Ge3S5Se (P3m1)

Ge3S5Se was built from Sn3S5Se (P3m1; itself made from SnS2 by substitution) by replacing Sn by Ge.

Structure relaxed by PBE+D3(BJ) in the program VASP. Relaxed separately: the machine-learned potential PET-OMat-S+D3(BJ).

Computing times, on virtual CPUs of a shared server
Method | k-points | One run
PBE+D3(BJ) (VASP) | 8×8×2 | 2.3 min on 1 CPU
PET-OMat-S+D3(BJ) | n/a | under 1 s on 1 CPU
One run is the wall time to compute the 9-atom cell from scratch, at fixed geometry with those k-points, plus any analysis of its bands, orbitals and charges, which differs between methods.

The formation energy's elemental references include the S8 molecule.

The crystal is trigonal (P3m1). Its primitive cell in JSON:
{"lattice_angstrom": [[3.439, 0.0, 0.0], [-1.7195, 2.9782, 0.0], [0.0, 0.0, 17.4221]], "species": ["S", "S", "S", "S", "S", "Se", "Ge", "Ge", "Ge"], "fractional": [[0.6667, 0.3333, 0.0806], [0.0, 0.0, 0.2496], [0.6667, 0.3333, 0.4091], [0.6667, 0.3333, 0.753], [0.0, 0.0, 0.9213], [0.0, 0.0, 0.583], [0.3333, 0.6667, 0.001], [0.3333, 0.6667, 0.3292], [0.3333, 0.6667, 0.6734]]}

Property | Method and value
Formation energy (eV/atom) | PBE+D3(BJ) gives −0.303, PET-OMat-S+D3(BJ) gives −0.317
Volume per atom (Å³) | PBE+D3(BJ) gives 19.83, PET-OMat-S+D3(BJ) gives 20.24
Bulk modulus (GPa) | PET-OMat-S+D3(BJ) gives 44

It has no band gap in PBE+D3(BJ).

At 0 K, PET-OMat-S+D3(BJ) finds no imaginary vibration in a supercell of 36 atoms.